Computed properties of AgCuAsS3 (Cc)

AgCuAsS3 was modelled from AgHgAsS3 (Cc) by replacing Hg by Cu.

Method
PBE: plane-wave DFT (VASP), gave the structure
MACE-MPA-0: machine-learned potential, relaxed for itself

Computing times, on virtual CPUs of a shared server
Method | k-points | One run
PBE (VASP) | 6×6×5 | 3.9 min on 4 CPUs
MACE-MPA-0 | n/a | under 1 s on 1 CPU
One run is the wall time to compute the 12-atom cell from scratch, at fixed geometry with those k-points, plus any analysis of its bands, orbitals and charges, which differs between methods.

The density of states is a broadened average over interpolated bands, and can be 20% or more from the value at the Fermi level itself. The orbitals' densities at the program's own Fermi level add up to more than the PBE density of states. Two such values in three are over 10% too low, and some by half. The formation energy's elemental references include the S8 molecule.

Structure
Monoclinic, Cc (No. 9), with a = 6.658 Å, b = 11.031 Å, c = 7.521 Å, β = 115.4°
S 4a (0.396, 0.6232, 0.431), 4a (0.429, 0.2655, 0.473), 4a (0.433, 0.0496, 0.886)
As 4a (0.013, 0.6280, 0.276)
Ag 4a (0.020, 0.0553, 0.794)
Cu 4a (0.050, 0.2717, 0.307)

Properties
Formation energy (eV/atom): PBE gives −0.104, MACE-MPA-0 gives −0.146
Volume per atom (Å³): PBE gives 20.78, MACE-MPA-0 gives 20.94
Bulk modulus (GPa): MACE-MPA-0 gives 45
Density of states within 0.4 eV of E_F (states/eV per atom): PBE gives 0.58

It has no band gap in PBE, and the states at the Fermi level are mainly S p and Cu d.

Stability
At 0 K, MACE-MPA-0 finds no imaginary vibration in a supercell of 48 atoms.